Monoclinic KZnCoF6 from first principles

The starting structure is that of CsZnCoF6 (Imma), with Cs replaced by K.

Method
VASP relaxed the atoms and the lattice in PBE+U, with PBE PAW potentials (F, K_sv, Co, Zn), a 520 eV cutoff, Gaussian smearing of 0.05 eV, U = 3.32 eV on Co d and 4×4×4 k-points along the computed cell's own vectors. r2SCAN was run once at that geometry, with no U, from the same starting spins. The spins are collinear and spin–orbit coupling is left out, so no moment has an orbital part. An atom's moment is the part within a sphere round it, so the atoms' moments needn't add up to the cell's. In a test, such moments on V to Ni lay typically 0.2 to 0.4 μB from measured ordered moments. In a test, a search of spin orders like the one below ended with antiparallel spins for three in four known antiferromagnets, and with parallel ones for seven in eight ferromagnets.

Computing times, on virtual CPUs of a shared Intel Xeon server
Method | k-points | Work | Runs | Total CPU time
PBE+U (VASP) | 4×4×4 | 1 cell of 18 atoms, relaxed | 16 | 15 h
r2SCAN (VASP) | 4×4×4 | 1 cell of 18 atoms, fixed geometry | 1 | 3.2 h
A total includes any relaxation, mostly from another method's geometry, and further runs for band edges, spin states, other properties or references, whose cells and meshes can differ.

The PBE+U formation energy is against the pure elements, each relaxed by the same method but with no U on Co. It includes the fitted corrections of Wang et al. (2021) that the Materials Project uses: −0.462 eV for each F and −1.638 eV for each Co. In a test on known compounds, such values lay typically 0.05 eV per atom from measured enthalpies, and over 0.18 in one case of ten. It doesn't show whether the crystal is stable against other compounds.

Results
Net spin moment of the 18-atom cell: PBE+U gives 0.00 μB, r2SCAN gives 0.02 μB
Formation energy: PBE+U gives −2.562 eV/atom
Volume: PBE+U gives 15.49 Å³ per atom

In PBE+U the state given has antiparallel spins that cancel, and a gap at the computed k-points. Its spins started with sizes of 4 μB on Co. The crystal was first relaxed from a start with parallel spins, and one other pattern of signs was then tried at that geometry. That lay 55 meV per atom of Co below the first state, so it was relaxed in its turn and is the one given. The first had parallel spins, with a net moment of 8.00 μB for this cell. An order that wasn't tried may lie lower. The same was done from low starting moments on Co, which ended 44 meV per atom higher, with no moment on Co. The relaxation kept the symmetry of the atoms and their starting spins. Any distortions of under 0.02 Å were then averaged out. The crystal started in the space group Imma and ended in C2/m. That change may belong to this one state at 0 K, and need not be seen in a sample.

Structure
The crystal is monoclinic (C2/m). Its 18-atom cell in JSON:
{"lattice_angstrom": [[-3.5998, 3.6972, 5.1859], [3.5998, -3.7464, 5.2211], [3.5998, 3.7464, -5.2211]], "species": ["F", "F", "F", "F", "F", "F", "F", "F", "F", "F", "F", "F", "K", "K", "Co", "Co", "Zn", "Zn"], "fractional": [[0.8078, 0.5565, 0.2513], [0.4201, 0.1662, 0.2539], [0.8373, 0.1844, 0.265], [0.4156, 0.5617, 0.2282], [0.8373, 0.5723, 0.6529], [0.4156, 0.1874, 0.8539], [0.1922, 0.4435, 0.7487], [0.5799, 0.8338, 0.7461], [0.1627, 0.8156, 0.735], [0.5844, 0.4383, 0.7718], [0.1627, 0.4277, 0.3471], [0.5844, 0.8126, 0.1461], [0.8621, 0.1052, 0.7569], [0.1379, 0.8948, 0.2431], [0.5, 0.5, 0.0], [0.0, 0.5, 0.5], [0.5, 0.5, 0.5], [0.5, 0.0, 0.0]]}

Spin moments in μB, in the same order of atoms:
PBE+U: 0.00 0.00 −0.11 0.11 −0.11 0.11 0.00 0.00 −0.11 0.11 −0.11 0.11 0.00 0.00 3.25 −3.24 0.00 0.00
r2SCAN: 0.00 0.00 0.12 −0.12 0.12 −0.12 0.00 0.00 0.12 −0.12 0.12 −0.12 0.00 0.00 −3.21 3.20 0.00 0.00